Crystal record: WSnS3Te (P-6m2)

WSnS3Te was built from WMoS3Te (P-6m2; itself made from WS2 by substitution) by replacing Mo by Nb, then replacing Nb by Sn.

We optimised the atoms and lattice with plane-wave PBE+D3(BJ) in GPAW, keeping the symmetry.

Computing times, on virtual CPUs of a shared server
Method | k-points | One run
PBE+D3(BJ) (GPAW) | 11×11×1 | 2.3 min on 4 CPUs
One run is the wall time to compute the 12-atom cell from scratch, at fixed geometry with those k-points, plus any analysis of its bands, orbitals and charges, which differs between methods.

A machine-learned potential finds that this structure, once disturbed, distorts and gains at least 20 meV per atom. The density of states is a broadened average over interpolated bands, and can be 20% or more from the value at the Fermi level itself. The formation energy's elemental references include the S8 molecule.

Hexagonal, P-6m2 (No. 187), with a = 3.303 Å, c = 26.764 Å
S 2i (2/3, 1/3, 0.2179), 2i (2/3, 1/3, 0.3320), 2h (1/3, 2/3, 0.4381)
Sn 1e (2/3, 1/3, 0), 1f (2/3, 1/3, 1/2)
Te 2h (1/3, 2/3, 0.0985)
W 2h (1/3, 2/3, 0.2750)

Method | Formation energy (eV/atom) | Volume per atom (Å³) | Density of states within 0.4 eV of E_F (states/eV per atom)
PBE+D3(BJ) | −0.444 | 21.08 | 0.21

It has no band gap in PBE+D3(BJ).